Relaxed structures: Sc5InN6

In Sc5InN6, one N atom in 18 (site 3 of 3) was replaced by C, O or Si. All runs used one cell of 36 atoms, in which the atoms and the lattice relaxed.

C substituting for N (site 3 of 3) in Sc5InN6 (P-3m1), 1 in 18, spin-polarized, relaxed in PBEsol (VASP):
{"group": "P31m", "cell": {"a": 5.543, "c": 15.55}, "sites": [["C", "1a", 0, 0, 0.5826], ["In", "3c", 0, 0.3333, 0.0002], ["N", "1a", 0, 0, 0.0887], ["N", "2b", "1/3", "2/3", 0.0886], ["N", "2b", "1/3", "2/3", 0.5827], ["N", "3c", 0, 0.3333, 0.251], ["N", "3c", 0, 0.3337, 0.7498], ["N", "3c", 0, 0.6661, 0.4156], ["N", "3c", 0, 0.6668, 0.9119], ["Sc", "1a", 0, 0, 0.3346], ["Sc", "1a", 0, 0, 0.8314], ["Sc", "2b", "1/3", "2/3", 0.3341], ["Sc", "2b", "1/3", "2/3", 0.832], ["Sc", "3c", 0, 0.3371, 0.4996], ["Sc", "3c", 0, 0.6631, 0.666], ["Sc", "3c", 0, 0.6668, 0.1684]]}

O substituting for N (site 3 of 3) in Sc5InN6 (P-3m1), 1 in 18, relaxed in PBEsol (VASP):
{"group": "P31m", "cell": {"a": 5.524, "c": 15.524}, "sites": [["In", "3c", 0, 0.3332, 0.9996], ["N", "1a", 0, 0, 0.912], ["N", "2b", "1/3", "2/3", 0.4169], ["N", "2b", "1/3", "2/3", 0.9118], ["N", "3c", 0, 0.3337, 0.7482], ["N", "3c", 0, 0.3339, 0.2529], ["N", "3c", 0, 0.6658, 0.5813], ["N", "3c", 0, 0.6665, 0.0892], ["O", "1a", 0, 0, 0.4168], ["Sc", "1a", 0, 0, 0.1689], ["Sc", "1a", 0, 0, 0.6651], ["Sc", "2b", "1/3", "2/3", 0.1679], ["Sc", "2b", "1/3", "2/3", 0.666], ["Sc", "3c", 0, 0.3389, 0.5016], ["Sc", "3c", 0, 0.6607, 0.3336], ["Sc", "3c", 0, 0.667, 0.831]]}

Si substituting for N (site 3 of 3) in Sc5InN6 (P-3m1), 1 in 18, relaxed in PBEsol (VASP):
{"group": "P31m", "cell": {"a": 5.59, "c": 15.733}, "sites": [["In", "3c", 0, 0.3328, 0.9983], ["N", "1a", 0, 0, 0.9115], ["N", "2b", "1/3", "2/3", 0.4171], ["N", "2b", "1/3", "2/3", 0.9117], ["N", "3c", 0, 0.3332, 0.2455], ["N", "3c", 0, 0.3333, 0.7515], ["N", "3c", 0, 0.6667, 0.5888], ["N", "3c", 0, 0.6672, 0.0856], ["Sc", "1a", 0, 0, 0.1664], ["Sc", "1a", 0, 0, 0.6681], ["Sc", "2b", "1/3", "2/3", 0.1625], ["Sc", "2b", "1/3", "2/3", 0.6712], ["Sc", "3c", 0, 0.3636, 0.5077], ["Sc", "3c", 0, 0.6359, 0.327], ["Sc", "3c", 0, 0.6672, 0.8329], ["Si", "1a", 0, 0, 0.4173]]}
